Relaxed structures: Li3Au

In Li3Au, every Au atom was replaced by Mg, Zn or Cd. Each began in the structure of Li3Au, and the atoms and the lattice relaxed within its symmetry.

Li3Zn (Fm-3m), relaxed in LDA (VASP):
{"group": "Fm-3m", "cell": {"a": 6.192}, "sites": [["Li", "4b", 0, 0, 0.5], ["Li", "8c", 0.25, 0.25, 0.25], ["Zn", "4a", 0, 0, 0]]}

Li3Cd (Fm-3m), held on the lattice of Li3Au, relaxed in LDA (VASP):
{"group": "Fm-3m", "cell": {"a": 6.101}, "sites": [["Cd", "4a", 0, 0, 0], ["Li", "4b", 0, 0, 0.5], ["Li", "8c", 0.25, 0.25, 0.25]]}
